Relaxed structures: SrZrPt4

Biaxial strain was applied to SrZrPt4 in the (110) plane. Positive strain is tensile. The atoms and the rest of the lattice relaxed, so that the only stress is the imposed one.

SrZrPt4 (F-43m), -0.75% biaxial strain in the (110) plane, relaxed in PBEsol (VASP):
{"group": "Imm2", "cell": {"a": 5.322, "b": 5.407, "c": 7.527}, "sites": [["Pt", "4c", 0.2495, 0.5, 0.1227], ["Pt", "4d", 0, 0.25, 0.3731], ["Sr", "2a", 0, 0, 0.0008], ["Zr", "2b", 0, 0.5, 0.7575]]}

SrZrPt4 (F-43m), +0.75% biaxial strain in the (110) plane, relaxed in PBEsol (VASP):
{"group": "Imm2", "cell": {"a": 5.319, "b": 5.403, "c": 7.64}, "sites": [["Pt", "4c", 0.25, 0, 0.6221], ["Pt", "4d", 0, 0.2495, 0.3715], ["Sr", "2a", 0, 0, 0.0015], ["Zr", "2b", 0, 0.5, 0.7612]]}

SrZrPt4 (F-43m), +1.5% biaxial strain in the (110) plane, relaxed in PBEsol (VASP):
{"group": "Imm2", "cell": {"a": 5.283, "b": 5.443, "c": 7.697}, "sites": [["Pt", "4c", 0.2498, 0, 0.3809], ["Pt", "4d", 0, 0.249, 0.632], ["Sr", "2a", 0, 0, 0.9968], ["Zr", "2b", 0, 0.5, 0.2276]]}

SrZrPt4 (F-43m), +1.5% biaxial strain in the (110) plane, other dimensions held, relaxed in PBEsol (VASP):
{"group": "Imm2", "cell": {"a": 5.362, "b": 5.443, "c": 7.697}, "sites": [["Pt", "4c", 0.2499, 0, 0.3801], ["Pt", "4d", 0, 0.2494, 0.6306], ["Sr", "2a", 0, 0, 0.9972], ["Zr", "2b", 0, 0.5, 0.2315]]}
